Relaxed structures: YPtGa4

Films of YPtGa4 with (110) faces were cut to different thicknesses. Each has the bulk's composition, and bare surfaces. Indices refer to the conventional cell of the ordered crystal (Cmcm). The in-plane lattice was held at the bulk's, and all atoms relaxed.

YPtGa4 (Cmcm), relaxed in PBEsol:
{"group": "Cmcm", "cell": {"a": 4.228, "b": 15.266, "c": 6.622}, "sites": [["Ga", "4a", 0, 0, 0], ["Ga", "4c", 0, 0.4413, 0.25], ["Ga", "8f", 0, 0.1773, 0.5489], ["Pt", "4c", 0, 0.2805, 0.25], ["Y", "4c", 0, 0.3743, 0.75]]}

The (110) surface of YPtGa4 (Cmcm), 4.1 Å film, relaxed in r2SCAN:
12
Lattice="6.6977 0 0 0 7.9556 0 0 0 16.5962" pbc="T T F"
Ga 1.674 0.334 6.954
Ga 3.742 4.213 7.147
Ga 6.304 4.213 7.147
Y 5.023 1.351 7.23
Pt 1.674 2.786 7.184
Ga 0 6.822 8.298
Ga 3.349 6.822 8.298
Ga 0.394 1.475 9.449
Ga 2.955 1.475 9.449
Pt 5.023 2.903 9.412
Y 1.674 4.337 9.366
Ga 5.023 5.354 9.642

The (110) surface of YPtGa4 (Cmcm), 4.1 Å film, relaxed in PBEsol:
12
Lattice="6.6215 0 0 0 7.9202 0 0 0 16.5962" pbc="T T F"
Ga 1.655 0.309 6.908
Y 4.966 1.365 7.216
Pt 1.655 2.751 7.203
Ga 3.69 4.217 7.17
Ga 6.242 4.217 7.17
Ga 0 6.792 8.298
Ga 3.311 6.792 8.298
Ga 0.379 1.446 9.426
Ga 2.931 1.446 9.426
Pt 4.966 2.913 9.394
Y 1.655 4.298 9.38
Ga 4.966 5.354 9.688

The (110) surface of YPtGa4 (Cmcm), 8.1 Å film, relaxed in r2SCAN:
24
Lattice="6.6977 0 0 0 7.9556 0 0 0 20.6706" pbc="T T F"
Ga 1.674 0.17 6.753
Y 5.023 1.246 6.962
Pt 1.674 2.624 7.281
Ga 3.72 4.103 7.317
Ga 6.326 4.103 7.317
Ga 3.596 6.699 8.106
Ga 6.451 6.699 8.106
Ga 0.311 1.405 9.086
Ga 3.037 1.405 9.086
Pt 5.023 2.92 9.436
Y 1.674 4.458 9.626
Ga 5.023 5.293 10.173
Ga 1.674 7.217 10.497
Y 5.023 0.097 11.044
Pt 1.674 1.635 11.234
Ga 3.66 3.15 11.585
Ga 6.386 3.15 11.585
Ga 0.247 5.812 12.564
Ga 3.102 5.812 12.564
Ga 0.371 0.452 13.353
Ga 2.977 0.452 13.353
Pt 5.023 1.931 13.39
Y 1.674 3.309 13.709
Ga 5.023 4.385 13.917

The (110) surface of YPtGa4 (Cmcm), 8.1 Å film, relaxed in PBEsol:
24
Lattice="6.6215 0 0 0 7.9202 0 0 0 20.6706" pbc="T T F"
Ga 1.655 0.177 6.748
Y 4.966 1.254 6.977
Pt 1.655 2.618 7.278
Ga 3.672 4.109 7.331
Ga 6.26 4.109 7.331
Ga 3.531 6.684 8.137
Ga 6.402 6.684 8.137
Ga 0.301 1.395 9.085
Ga 3.01 1.395 9.085
Pt 4.966 2.941 9.435
Y 1.655 4.4 9.636
Ga 4.966 5.306 10.189
Ga 1.655 7.149 10.481
Y 4.966 0.135 11.034
Pt 1.655 1.594 11.236
Ga 3.612 3.14 11.585
Ga 6.32 3.14 11.585
Ga 0.22 5.771 12.534
Ga 3.091 5.771 12.534
Ga 0.361 0.425 13.339
Ga 2.95 0.425 13.339
Pt 4.966 1.917 13.393
Y 1.655 3.281 13.694
Ga 4.966 4.357 13.922

The (110) surface of YPtGa4 (Cmcm), 12.2 Å film, relaxed in r2SCAN:
36
Lattice="6.6977 0 0 0 7.9556 0 0 0 24.745" pbc="T T F"
Ga 1.674 0.207 6.702
Y 5.023 1.241 6.973
Pt 1.674 2.631 7.297
Ga 3.719 4.102 7.319
Ga 6.327 4.102 7.319
Ga 3.539 6.702 8.106
Ga 6.508 6.702 8.106
Ga 0.33 1.41 9.088
Ga 3.018 1.41 9.088
Pt 5.023 2.886 9.477
Y 1.674 4.401 9.673
Ga 5.023 5.267 10.001
Ga 1.674 7.158 10.418
Y 5.023 0.037 10.882
Pt 1.674 1.554 11.288
Ga 3.661 3.08 11.637
Ga 6.385 3.08 11.637
Ga 0 5.689 12.372
Ga 3.349 5.689 12.372
Ga 0.313 0.342 13.108
Ga 3.036 0.342 13.108
Pt 5.023 1.867 13.457
Y 1.674 3.384 13.863
Ga 5.023 4.219 14.327
Ga 1.674 6.11 14.744
Y 5.023 6.977 15.072
Pt 1.674 0.535 15.268
Ga 3.679 2.012 15.657
Ga 6.367 2.012 15.657
Ga 0.19 4.675 16.639
Ga 3.159 4.675 16.639
Pt 5.023 0.791 17.448
Ga 0.37 7.275 17.426
Ga 2.978 7.275 17.426
Y 1.674 2.181 17.772
Ga 5.023 3.215 18.043

The (110) surface of YPtGa4 (Cmcm), 12.2 Å film, relaxed in PBEsol:
36
Lattice="6.6215 0 0 0 7.9202 0 0 0 24.745" pbc="T T F"
Ga 1.655 0.199 6.716
Y 4.966 1.241 6.994
Pt 1.655 2.616 7.296
Ga 3.674 4.097 7.34
Ga 6.259 4.097 7.34
Ga 3.489 6.679 8.129
Ga 6.443 6.679 8.129
Ga 0.319 1.394 9.091
Ga 2.992 1.394 9.091
Pt 4.966 2.903 9.475
Y 1.655 4.355 9.68
Ga 4.966 5.276 10.029
Ga 1.655 7.097 10.439
Y 4.966 0.066 10.893
Pt 1.655 1.534 11.282
Ga 3.617 3.075 11.639
Ga 6.315 3.075 11.639
Ga 0 5.663 12.372
Ga 3.311 5.663 12.372
Ga 0.306 0.331 13.106
Ga 3.004 0.331 13.106
Pt 4.966 1.872 13.463
Y 1.655 3.34 13.852
Ga 4.966 4.23 14.306
Ga 1.655 6.05 14.716
Y 4.966 6.972 15.064
Pt 1.655 0.503 15.27
Ga 3.63 2.013 15.653
Ga 6.303 2.013 15.653
Ga 0.179 4.648 16.616
Ga 3.132 4.648 16.616
Pt 4.966 0.79 17.448
Ga 0.363 7.23 17.405
Ga 2.948 7.23 17.405
Y 1.655 2.166 17.751
Ga 4.966 3.207 18.029
